Relaxed structures from a DFT study of interstitial As in Ta3N5 (Cmcm)

They can include metastable forms and reference structures, such as a clean host or a free molecule. Learned potentials proposed many of the starting structures, and made any amorphous part.

A periodic cell (AsN50Ta30, charge -3), relaxed in HSE06:
81
Lattice="0 -10.2616 0 0 0 10.2984 -9.6807 -5.1308 0" pbc="T T T"
Ta -7.716 -11.652 0.604
Ta -3.828 -11.632 0.618
N -7.687 -7.195 0.622
Ta -5.79 -6.526 0.552
Ta -1.92 -6.519 0.625
N -5.781 -12.256 0.721
N -3.864 -7.122 0.74
N -9.666 -12.234 0.76
Ta -9.587 -6.447 0.801
N -1.899 -1.973 0.774
N -0.328 -9.703 1.149
N -7.682 -9.801 1.184
N -3.853 -9.779 1.2
N -5.731 -4.66 1.174
N -2 -4.665 1.215
N -7.705 -12.575 2.539
N -5.786 -7.629 2.526
N -0.012 -2.69 2.522
N -3.89 -2.374 2.54
Ta -9.611 -13.382 2.594
Ta -7.742 -8.295 2.569
Ta -3.867 -8.237 2.576
N -1.94 -7.504 2.568
Ta -5.782 -3.103 2.575
Ta -1.943 -3.138 2.567
As -8.019 -5.335 2.901
N -7.701 -9.832 3.899
N -3.862 -9.775 3.916
N -1.975 -4.66 3.932
N -5.464 -4.573 3.936
N -0.478 -9.692 4.046
N -1.931 -1.986 4.339
N -9.678 -12.222 4.366
N -5.787 -12.241 4.385
N -3.912 -7.101 4.363
Ta -5.9 -6.435 4.378
Ta -7.733 -11.63 4.528
Ta -3.841 -11.622 4.536
N -7.752 -7.352 4.473
Ta -9.641 -6.471 4.529
Ta -1.96 -6.521 4.514
Ta -3.895 -8.857 5.742
Ta -1.929 -3.755 5.739
Ta -7.759 -8.888 5.8
Ta -0.055 -8.899 5.757
Ta -5.796 -3.757 5.76
N -7.74 -13.486 5.869
N -5.807 -8.33 5.932
N -1.976 -8.215 5.94
N -0.014 -3.168 5.945
N -3.835 -3.119 5.935
N -5.909 -5.635 6.282
N -7.762 -10.805 6.353
N -3.84 -10.72 6.353
N -9.574 -5.62 6.377
N -1.945 -5.586 6.365
N -5.79 -12.969 7.701
Ta -7.731 -12.294 7.705
Ta -3.828 -12.269 7.722
N -7.736 -7.861 7.717
N -3.874 -7.781 7.704
N 0 -7.802 7.722
Ta -5.784 -7.14 7.668
Ta -1.917 -7.116 7.721
N -1.916 -2.65 7.747
Ta -9.652 -7.132 7.756
N -7.702 -10.782 9.045
N -5.773 -5.612 9.035
N -3.846 -10.732 9.062
N -9.576 -5.644 9.135
N -1.911 -5.591 9.079
N -7.736 -13.454 9.535
N -9.668 -8.33 9.53
N -5.781 -8.299 9.477
N -1.95 -8.258 9.492
N -3.848 -3.136 9.516
Ta -7.753 -8.902 9.649
Ta -3.873 -8.887 9.668
Ta -0.028 -8.915 9.665
Ta -5.798 -3.755 9.672
Ta -1.912 -3.747 9.697

A periodic cell (AsN50Ta30, charge -2, net moment 1 μB), relaxed in HSE06:
81
Lattice="0 -10.2616 0 0 0 10.2984 -9.6807 -5.1308 0" pbc="T T T"
Ta -7.706 -11.646 0.59
Ta -3.832 -11.627 0.621
Ta -5.808 -6.518 0.569
Ta -1.95 -6.508 0.594
N -5.775 -12.261 0.735
N -9.672 -12.191 0.734
N -7.707 -7.141 0.701
N -3.876 -7.117 0.746
Ta -9.629 -6.424 0.769
N -1.915 -1.98 0.783
N -0.399 -9.663 1.11
N -7.664 -9.792 1.192
N -3.866 -9.77 1.207
N -5.833 -4.663 1.208
N -2.009 -4.663 1.209
Ta -9.661 -13.278 2.515
N -7.705 -12.53 2.531
Ta -7.747 -8.336 2.587
Ta -3.89 -8.229 2.573
N -5.814 -7.578 2.553
N -1.956 -7.496 2.557
Ta -1.947 -3.154 2.564
Ta -5.794 -3.097 2.583
N -0.007 -2.672 2.565
N -3.892 -2.396 2.564
As -8.179 -5.194 2.804
N -7.717 -9.834 3.917
N -3.87 -9.783 3.916
N -0.147 -9.785 3.892
N -1.97 -4.669 3.934
N -5.519 -4.612 3.952
N -9.673 -12.253 4.359
N -5.792 -12.255 4.394
N -3.891 -7.12 4.381
N -1.93 -1.995 4.37
Ta -7.732 -11.646 4.528
Ta -3.84 -11.633 4.528
N -7.719 -7.328 4.492
Ta -9.635 -6.575 4.51
Ta -5.834 -6.486 4.454
Ta -1.949 -6.532 4.511
Ta -1.929 -3.766 5.749
Ta -9.678 -14.036 5.78
Ta -7.738 -8.892 5.819
Ta -3.875 -8.885 5.752
Ta -5.775 -3.774 5.76
N -7.722 -13.484 5.888
N -5.795 -8.328 5.943
N -1.931 -8.287 5.895
N -0.01 -3.177 5.938
N -3.838 -3.134 5.94
N -9.624 -5.635 6.344
N -5.876 -5.636 6.325
N -7.753 -10.804 6.355
N -3.84 -10.737 6.36
N -1.934 -5.613 6.353
N -9.671 -12.961 7.684
N -5.786 -12.964 7.722
Ta -7.72 -12.289 7.708
Ta -3.834 -12.273 7.729
N -7.739 -7.851 7.719
N -3.859 -7.792 7.695
Ta -5.774 -7.146 7.689
Ta -1.916 -7.128 7.695
N -1.913 -2.675 7.744
Ta -9.654 -7.13 7.756
N -7.707 -10.748 9.045
N -3.848 -10.735 9.073
N -9.576 -5.626 9.11
N -5.767 -5.607 9.051
N -1.9 -5.592 9.058
N -7.741 -13.429 9.537
N -5.79 -8.289 9.493
N -1.96 -8.241 9.481
N -3.853 -3.144 9.53
Ta -0.044 -8.904 9.642
N -9.668 -8.29 9.554
Ta -7.75 -8.883 9.67
Ta -3.872 -8.883 9.671
Ta -5.806 -3.754 9.676
Ta -1.914 -3.744 9.687

A periodic cell (AsN50Ta30, charge +3), relaxed in DD-RSH-CAM:
81
Lattice="0 -10.2616 0 0 0 10.2984 -9.6807 -5.1308 0" pbc="T T T"
Ta -7.731 -11.635 0.634
Ta -3.894 -11.613 0.608
Ta -9.677 -6.491 0.607
Ta -5.778 -6.479 0.603
Ta -1.943 -6.503 0.627
N -0.003 -7.124 0.73
N -5.812 -12.234 0.759
N -7.736 -7.083 0.769
N -3.869 -7.105 0.763
N -1.942 -1.956 0.769
N -7.673 -9.755 1.238
N -3.888 -9.77 1.214
N -0.005 -9.776 1.211
N -5.803 -4.639 1.213
N -1.999 -4.629 1.239
Ta -0.013 -8.292 2.518
Ta -7.703 -8.164 2.505
Ta -1.99 -3.039 2.508
N -7.747 -12.698 2.579
Ta -3.864 -8.259 2.557
N -5.798 -7.553 2.577
N -1.938 -7.58 2.587
Ta -5.837 -3.126 2.553
N -3.886 -2.422 2.566
N 0 -2.391 2.57
As -9.678 -10.416 3.172
N -5.812 -4.633 3.947
N -9.668 -14.863 3.975
N -8.099 -9.78 3.955
N -3.858 -9.765 3.95
N -1.577 -4.65 3.952
N -9.679 -12.044 4.291
N -5.777 -12.217 4.377
N -7.75 -7.143 4.384
N -3.907 -7.082 4.384
N -1.935 -2.014 4.379
Ta -3.842 -11.62 4.536
Ta -9.679 -6.509 4.512
Ta -5.837 -6.487 4.534
Ta -7.633 -11.711 4.674
Ta -2.047 -6.585 4.67
Ta -3.9 -8.903 5.787
Ta 0.001 -8.939 5.81
Ta -5.781 -3.774 5.781
Ta -1.926 -3.704 5.85
N -7.754 -13.363 5.896
Ta -7.754 -8.832 5.852
N -5.812 -8.278 5.907
N -9.678 -8.212 5.939
N -1.915 -8.235 5.888
N -3.862 -3.145 5.907
N -7.595 -10.706 6.387
N -3.855 -10.737 6.373
N -5.834 -5.604 6.374
N -2.079 -5.578 6.383
N -0.007 -0.462 6.388
N -5.804 -12.95 7.721
N -9.675 -12.921 7.732
Ta -3.88 -12.258 7.739
N -7.74 -7.833 7.721
N -3.864 -7.818 7.713
Ta -5.775 -7.126 7.738
N -1.931 -2.71 7.723
Ta -7.726 -12.241 7.775
Ta -9.668 -7.127 7.766
Ta -1.927 -7.109 7.774
N -7.767 -10.727 9.1
N -3.877 -10.732 9.076
N -9.676 -5.597 9.081
N -5.786 -5.599 9.077
N -1.907 -5.597 9.098
N -7.735 -13.393 9.536
N -9.675 -8.265 9.549
N -5.806 -8.267 9.528
N -1.941 -8.264 9.53
N -3.866 -3.137 9.535
Ta -7.735 -8.882 9.69
Ta -3.88 -8.881 9.676
Ta 0.001 -8.859 9.66
Ta -5.8 -3.746 9.674
Ta -1.944 -3.748 9.689

A periodic cell (AsN50Ta30, charge +2, net moment 1 μB), relaxed in DD-RSH-CAM:
81
Lattice="0 -10.2616 0 0 0 10.2984 -9.6807 -5.1308 0" pbc="T T T"
Ta -7.769 -11.636 0.608
Ta -3.849 -11.643 0.597
Ta -5.797 -6.607 0.556
Ta -1.938 -6.518 0.61
Ta -0.021 -1.402 0.585
N -7.762 -7.144 0.719
N -5.809 -12.252 0.755
N -3.875 -7.13 0.771
N -0.013 -7.132 0.755
N -1.942 -2.005 0.753
N -9.655 -14.934 1.211
N -7.768 -9.788 1.203
N -3.862 -9.802 1.205
N -1.95 -4.668 1.212
N -5.971 -4.671 1.27
Ta -5.79 -13.205 2.566
N -7.763 -12.547 2.57
Ta -7.777 -8.309 2.57
Ta -3.891 -8.287 2.568
Ta -0.032 -8.227 2.569
N -5.818 -7.644 2.571
N -1.933 -7.594 2.57
As -7.336 -5.11 2.573
Ta -1.928 -3.143 2.57
N -0.006 -2.461 2.57
N -3.858 -2.423 2.571
N -9.643 -14.936 3.93
N -7.772 -9.788 3.939
N -3.854 -9.803 3.94
N -5.983 -4.676 3.878
N -1.942 -4.669 3.931
N -5.811 -12.255 4.383
N -7.761 -7.15 4.423
N -3.874 -7.13 4.369
N -0.014 -7.136 4.385
N -1.943 -2.007 4.388
Ta -7.77 -11.633 4.538
Ta -3.853 -11.646 4.546
Ta -1.941 -6.517 4.536
Ta -5.796 -6.613 4.595
Ta -0.022 -1.403 4.56
Ta -7.772 -8.902 5.784
Ta -3.854 -8.918 5.769
Ta -0.006 -8.91 5.767
Ta -5.83 -3.758 5.808
Ta -1.953 -3.787 5.763
N -7.75 -13.419 5.915
N -5.802 -8.276 5.905
N -1.936 -8.304 5.915
N -3.892 -3.177 5.906
N -0.014 -3.177 5.93
N -7.746 -10.754 6.372
N -3.88 -10.763 6.373
N -5.761 -5.621 6.353
N -1.95 -5.634 6.363
N -0.028 -0.499 6.368
N -5.822 -13.031 7.721
Ta -7.766 -12.279 7.725
Ta -3.849 -12.293 7.72
N -7.736 -7.825 7.721
N -3.872 -7.848 7.723
N -0.002 -7.843 7.722
Ta -1.933 -7.156 7.722
Ta -5.785 -7.148 7.723
N -1.953 -2.706 7.719
Ta -0.001 -2.026 7.722
N -7.757 -10.751 9.064
N -3.871 -10.762 9.067
N -5.763 -5.62 9.089
N -1.942 -5.633 9.078
N -0.02 -0.497 9.069
N -7.749 -13.415 9.531
N -5.804 -8.276 9.54
N -1.938 -8.304 9.53
N -3.892 -3.176 9.536
N -0.015 -3.175 9.515
Ta -5.828 -3.756 9.625
Ta -7.771 -8.901 9.657
Ta -3.857 -8.915 9.667
Ta -0.011 -8.909 9.668
Ta -1.954 -3.786 9.675

A periodic cell (AsN50Ta30, charge +1), relaxed in DD-RSH-CAM:
81
Lattice="0 -10.2616 0 0 0 10.2984 -9.6807 -5.1308 0" pbc="T T T"
Ta -3.857 -11.655 0.614
Ta -7.778 -11.619 0.598
Ta -5.809 -6.581 0.596
Ta -1.942 -6.526 0.614
Ta -0.014 -1.399 0.596
N -7.767 -7.169 0.697
N -0.017 -7.139 0.737
N -5.825 -12.239 0.75
N -3.876 -7.141 0.776
N -1.942 -2.007 0.756
N -9.644 -14.932 1.211
N -7.787 -9.779 1.199
N -3.857 -9.81 1.209
N -1.953 -4.673 1.214
N -5.847 -4.678 1.253
Ta -9.671 -13.351 2.569
Ta -5.886 -13.192 2.564
N -7.799 -12.402 2.564
Ta -7.781 -8.311 2.571
Ta -3.884 -8.296 2.567
N -5.815 -7.696 2.57
N -1.908 -7.596 2.569
As -7.269 -5.051 2.583
Ta -1.954 -3.14 2.57
N -3.871 -2.42 2.571
N -0.007 -2.445 2.57
N -9.648 -14.938 3.931
N -7.804 -9.781 3.942
N -3.848 -9.813 3.936
N -5.834 -4.687 3.896
N -1.941 -4.675 3.929
N -5.83 -12.243 4.385
N -7.767 -7.181 4.447
N -3.874 -7.144 4.365
N -0.016 -7.146 4.402
N -1.944 -2.011 4.388
Ta -3.864 -11.659 4.528
Ta -7.779 -11.617 4.549
Ta -1.944 -6.527 4.531
Ta -0.017 -1.401 4.548
Ta -5.808 -6.588 4.556
Ta -7.77 -8.887 5.788
Ta -3.864 -8.922 5.764
Ta -0.004 -8.913 5.769
Ta -5.821 -3.772 5.805
Ta -1.953 -3.791 5.759
N -7.744 -13.434 5.916
N -5.799 -8.288 5.909
N -1.938 -8.311 5.919
N -3.892 -3.179 5.903
N -0.023 -3.182 5.936
N -7.732 -10.75 6.38
N -3.886 -10.768 6.368
N -5.799 -5.632 6.354
N -1.956 -5.638 6.362
N -0.025 -0.504 6.367
N -5.814 -13.021 7.722
Ta -7.757 -12.278 7.723
Ta -3.854 -12.284 7.719
N -7.744 -7.824 7.722
N -3.872 -7.848 7.724
N 0 -7.841 7.722
Ta -5.789 -7.157 7.723
Ta -1.935 -7.161 7.722
N -1.96 -2.709 7.72
Ta -0.012 -2.028 7.722
N -3.874 -10.766 9.072
N -7.758 -10.745 9.053
N -5.789 -5.631 9.089
N -1.945 -5.636 9.078
N -0.027 -0.5 9.071
N -7.744 -13.427 9.527
N -5.802 -8.287 9.536
N -1.94 -8.309 9.527
N -3.891 -3.178 9.54
N -0.024 -3.176 9.512
Ta -5.82 -3.767 9.626
Ta -7.769 -8.887 9.653
Ta -3.867 -8.918 9.671
Ta -0.009 -8.911 9.666
Ta -1.955 -3.789 9.678

A periodic cell (AsN50Ta30, net moment 1 μB), relaxed in DD-RSH-CAM:
81
Lattice="0 -10.2616 0 0 0 10.2984 -9.6807 -5.1308 0" pbc="T T T"
Ta -7.743 -11.615 0.603
Ta -3.889 -11.613 0.616
Ta -5.776 -6.48 0.608
Ta -1.92 -6.477 0.631
Ta -0.015 -1.354 0.626
N -7.733 -7.064 0.734
N -1.964 -1.964 0.742
N -9.679 -12.205 0.783
N -5.82 -12.229 0.783
N -3.861 -7.1 0.762
N -3.891 -9.765 1.227
N -0.027 -9.752 1.209
N -7.707 -9.745 1.196
N -5.795 -4.636 1.213
N -1.917 -4.622 1.238
Ta -7.727 -8.109 2.518
N -0.038 -2.182 2.516
N -7.753 -12.756 2.592
Ta -0.028 -8.27 2.599
Ta -3.881 -8.243 2.576
N -1.95 -7.555 2.588
N -5.777 -7.489 2.563
Ta -5.829 -3.126 2.58
Ta -1.964 -3.059 2.566
N -3.866 -2.42 2.569
As -9.242 -10.026 3.325
N -7.36 -9.78 3.878
N -3.87 -9.783 3.945
N -0.041 -9.8 3.925
N -5.805 -4.66 3.933
N -1.992 -4.665 3.95
N -5.792 -12.274 4.39
N -7.767 -7.129 4.375
N -3.888 -7.121 4.409
N -1.95 -2.003 4.396
Ta -7.739 -11.691 4.55
Ta -3.878 -11.635 4.545
N -0.061 -7.271 4.477
Ta -5.817 -6.506 4.543
Ta -0.023 -1.351 4.524
Ta -1.974 -6.54 4.582
Ta -7.774 -8.884 5.784
Ta -3.9 -8.895 5.777
Ta -0.022 -8.874 5.806
Ta -5.806 -3.761 5.766
Ta -1.957 -3.765 5.799
N -7.737 -13.417 5.921
N -5.819 -8.276 5.931
N -3.878 -3.154 5.941
N -0.022 -3.18 5.935
N -1.968 -8.303 5.969
N -7.813 -10.745 6.347
N -3.901 -10.744 6.373
N -9.676 -5.635 6.359
N -5.824 -5.612 6.369
N -1.958 -5.621 6.391
N -5.815 -12.941 7.73
Ta -7.742 -12.262 7.726
Ta -3.875 -12.264 7.736
N -7.748 -7.84 7.704
N -3.881 -7.809 7.745
N -0.002 -7.819 7.724
Ta -5.799 -7.134 7.723
N -1.941 -2.683 7.738
Ta -0.001 -1.99 7.722
Ta -1.938 -7.137 7.752
N -0.001 -0.446 9.049
N -7.745 -10.73 9.071
N -3.88 -10.726 9.083
N -5.799 -5.588 9.069
N -1.937 -5.593 9.1
N -7.749 -13.39 9.54
N -5.809 -8.263 9.532
N -1.937 -8.268 9.547
N -3.881 -3.141 9.537
N 0 -3.121 9.543
Ta -7.747 -8.872 9.664
Ta -3.88 -8.871 9.686
Ta -0.007 -8.884 9.686
Ta -5.816 -3.743 9.677
Ta -1.941 -3.733 9.685

A periodic cell (AsN50Ta30, charge -1), relaxed in DD-RSH-CAM:
81
Lattice="0 -10.2616 0 0 0 10.2984 -9.6807 -5.1308 0" pbc="T T T"
Ta -7.743 -11.609 0.599
Ta -3.891 -11.618 0.617
Ta -5.784 -6.483 0.597
Ta -1.922 -6.471 0.628
Ta -0.008 -1.354 0.638
N -7.733 -7.073 0.738
N -1.966 -1.961 0.737
N -5.823 -12.23 0.779
N -3.864 -7.101 0.754
N 0 -7.06 0.797
N -3.894 -9.766 1.22
N -7.691 -9.747 1.17
N -0.014 -9.748 1.216
N -5.799 -4.641 1.212
N -1.937 -4.622 1.234
Ta -7.715 -8.171 2.519
N -0.044 -2.205 2.506
N -7.746 -12.741 2.594
Ta -0.028 -8.252 2.596
Ta -3.887 -8.245 2.572
N -1.958 -7.557 2.582
N -5.78 -7.491 2.553
Ta -5.82 -3.133 2.574
Ta -1.96 -3.071 2.557
N -3.867 -2.422 2.558
As -9.184 -9.894 3.652
N -7.194 -9.801 3.864
N -3.862 -9.783 3.936
N -0.056 -9.8 3.919
N -5.805 -4.669 3.929
N -2.013 -4.663 3.952
N -5.769 -12.298 4.388
N -7.771 -7.111 4.362
N -3.891 -7.125 4.401
N -1.952 -2 4.386
Ta -7.71 -11.687 4.522
Ta -3.872 -11.632 4.548
N -0.061 -7.265 4.455
Ta -5.829 -6.52 4.545
Ta -0.025 -1.35 4.534
Ta -1.974 -6.546 4.574
Ta -7.834 -8.927 5.687
Ta -3.919 -8.894 5.771
Ta -0.025 -8.876 5.789
Ta -5.801 -3.767 5.761
Ta -1.958 -3.762 5.795
N -7.735 -13.424 5.905
N -5.825 -8.273 5.92
N -3.876 -3.151 5.945
N -1.972 -8.298 5.958
N -0.077 -3.107 6.01
N -7.759 -10.756 6.36
N -3.912 -10.745 6.371
N -9.667 -5.616 6.363
N -5.819 -5.616 6.366
N -1.948 -5.623 6.386
N -5.819 -12.959 7.729
Ta -7.743 -12.262 7.704
Ta -3.877 -12.264 7.744
N -7.754 -7.83 7.707
N -3.883 -7.819 7.735
N -0.005 -7.816 7.718
Ta -5.818 -7.155 7.703
Ta -9.667 -7.128 7.737
Ta -1.938 -7.142 7.74
N -1.964 -2.677 7.768
N -7.759 -10.735 9.065
N -3.884 -10.725 9.083
N -5.815 -5.592 9.063
N -1.943 -5.593 9.094
N -0.017 -0.432 9.062
N -7.754 -13.393 9.542
N -5.809 -8.267 9.522
N -1.937 -8.263 9.545
N -3.894 -3.143 9.546
N -0.005 -3.124 9.547
Ta -7.751 -8.877 9.653
Ta -3.881 -8.867 9.681
Ta -0.007 -8.882 9.688
Ta -5.831 -3.751 9.669
Ta -1.953 -3.731 9.676

A periodic cell (AsN50Ta30, charge -3), relaxed in DD-RSH-CAM:
81
Lattice="0 -10.2616 0 0 0 10.2984 -9.6807 -5.1308 0" pbc="T T T"
Ta -7.717 -11.648 0.602
Ta -3.83 -11.633 0.618
N -7.69 -7.193 0.617
Ta -5.79 -6.524 0.555
Ta -1.921 -6.519 0.624
N -5.783 -12.258 0.722
N -3.865 -7.122 0.741
N -9.667 -12.232 0.757
Ta -9.592 -6.451 0.794
N -1.903 -1.976 0.772
N -7.688 -9.799 1.181
N -3.852 -9.781 1.199
N -0.302 -9.706 1.154
N -5.739 -4.66 1.178
N -1.994 -4.667 1.214
N -7.708 -12.571 2.539
N -5.786 -7.637 2.526
N -0.015 -2.688 2.52
N -3.89 -2.376 2.54
Ta -9.612 -13.37 2.592
Ta -7.743 -8.294 2.568
Ta -3.868 -8.239 2.576
N -1.937 -7.504 2.566
Ta -5.785 -3.099 2.577
Ta -1.943 -3.14 2.565
As -8.001 -5.334 2.919
N -7.71 -9.831 3.897
N -3.86 -9.777 3.914
N -1.97 -4.66 3.932
N -5.471 -4.574 3.938
N -0.451 -9.691 4.039
N -1.93 -1.989 4.34
N -9.678 -12.221 4.366
N -5.788 -12.241 4.383
N -3.906 -7.106 4.36
Ta -5.896 -6.439 4.383
Ta -7.732 -11.626 4.531
Ta -3.841 -11.623 4.535
N -7.75 -7.356 4.474
Ta -9.639 -6.476 4.529
Ta -1.96 -6.519 4.516
Ta -3.894 -8.861 5.741
Ta -1.932 -3.758 5.74
Ta -7.758 -8.888 5.802
Ta -0.052 -8.895 5.759
Ta -5.797 -3.761 5.762
N -7.738 -13.484 5.873
N -5.805 -8.329 5.934
N -1.974 -8.218 5.939
N -0.017 -3.168 5.948
N -3.837 -3.118 5.935
N -5.904 -5.635 6.286
N -7.757 -10.803 6.354
N -3.841 -10.722 6.352
N -9.58 -5.619 6.372
N -1.947 -5.588 6.365
N -5.79 -12.968 7.703
Ta -7.731 -12.294 7.704
Ta -3.832 -12.267 7.723
N -7.739 -7.856 7.716
N -3.872 -7.781 7.704
N -0.001 -7.798 7.724
Ta -5.782 -7.139 7.671
Ta -1.916 -7.118 7.721
N -1.918 -2.648 7.746
Ta -9.656 -7.13 7.754
N -7.704 -10.779 9.044
N -5.777 -5.613 9.037
N -3.848 -10.732 9.062
N -9.584 -5.642 9.131
N -1.915 -5.591 9.078
N -7.737 -13.452 9.532
N -9.671 -8.327 9.526
N -5.781 -8.299 9.477
N -1.95 -8.259 9.496
N -3.852 -3.137 9.515
Ta -7.754 -8.899 9.646
Ta -3.875 -8.888 9.668
Ta -0.026 -8.915 9.663
Ta -5.801 -3.758 9.672
Ta -1.917 -3.749 9.695

A periodic cell (AsN50Ta30, charge -2, net moment 1 μB), relaxed in DD-RSH-CAM:
81
Lattice="0 -10.2616 0 0 0 10.2984 -9.6807 -5.1308 0" pbc="T T T"
Ta -7.706 -11.646 0.591
Ta -3.832 -11.627 0.622
Ta -5.807 -6.518 0.571
Ta -1.952 -6.51 0.594
N -5.776 -12.262 0.736
N -9.672 -12.191 0.734
N -7.709 -7.139 0.703
N -3.877 -7.118 0.748
Ta -9.634 -6.43 0.762
N -1.917 -1.983 0.783
N -0.387 -9.667 1.113
N -7.665 -9.792 1.191
N -3.865 -9.771 1.208
N -5.833 -4.663 1.208
N -2.01 -4.665 1.208
Ta -9.666 -13.272 2.515
N -7.705 -12.531 2.532
Ta -7.749 -8.34 2.586
Ta -3.892 -8.232 2.573
N -5.816 -7.579 2.554
N -1.958 -7.497 2.558
Ta -1.947 -3.157 2.563
Ta -5.793 -3.098 2.582
N -0.007 -2.673 2.564
N -3.891 -2.398 2.564
As -8.169 -5.191 2.807
N -7.717 -9.834 3.917
N -3.87 -9.785 3.917
N -0.139 -9.786 3.891
N -1.969 -4.67 3.934
N -5.522 -4.614 3.953
N -9.672 -12.253 4.36
N -5.792 -12.256 4.393
N -3.89 -7.121 4.38
N -1.931 -1.997 4.368
Ta -7.731 -11.646 4.528
Ta -3.84 -11.633 4.527
N -7.72 -7.327 4.49
Ta -9.638 -6.578 4.511
Ta -5.831 -6.487 4.456
Ta -1.948 -6.532 4.51
Ta -1.93 -3.768 5.75
Ta -9.676 -14.035 5.783
Ta -7.738 -8.89 5.82
Ta -3.875 -8.884 5.753
Ta -5.775 -3.774 5.763
N -7.72 -13.482 5.89
N -5.795 -8.328 5.945
N -1.929 -8.287 5.896
N -0.011 -3.177 5.94
N -3.837 -3.133 5.941
N -9.624 -5.634 6.343
N -5.876 -5.635 6.326
N -7.753 -10.801 6.354
N -3.84 -10.736 6.359
N -1.934 -5.614 6.353
N -9.67 -12.959 7.685
N -5.786 -12.961 7.722
Ta -7.719 -12.285 7.708
Ta -3.833 -12.271 7.729
N -7.739 -7.849 7.719
N -3.859 -7.791 7.695
Ta -5.772 -7.144 7.69
Ta -1.915 -7.128 7.696
N -1.914 -2.674 7.743
Ta -9.654 -7.128 7.755
N -7.707 -10.746 9.045
N -3.849 -10.735 9.074
N -9.576 -5.625 9.108
N -5.767 -5.606 9.052
N -1.9 -5.592 9.058
N -7.74 -13.427 9.536
N -9.669 -8.293 9.549
N -5.791 -8.288 9.492
N -1.959 -8.242 9.481
N -3.854 -3.143 9.528
Ta -0.043 -8.904 9.64
Ta -7.751 -8.882 9.668
Ta -3.873 -8.883 9.671
Ta -5.807 -3.753 9.674
Ta -1.916 -3.745 9.685
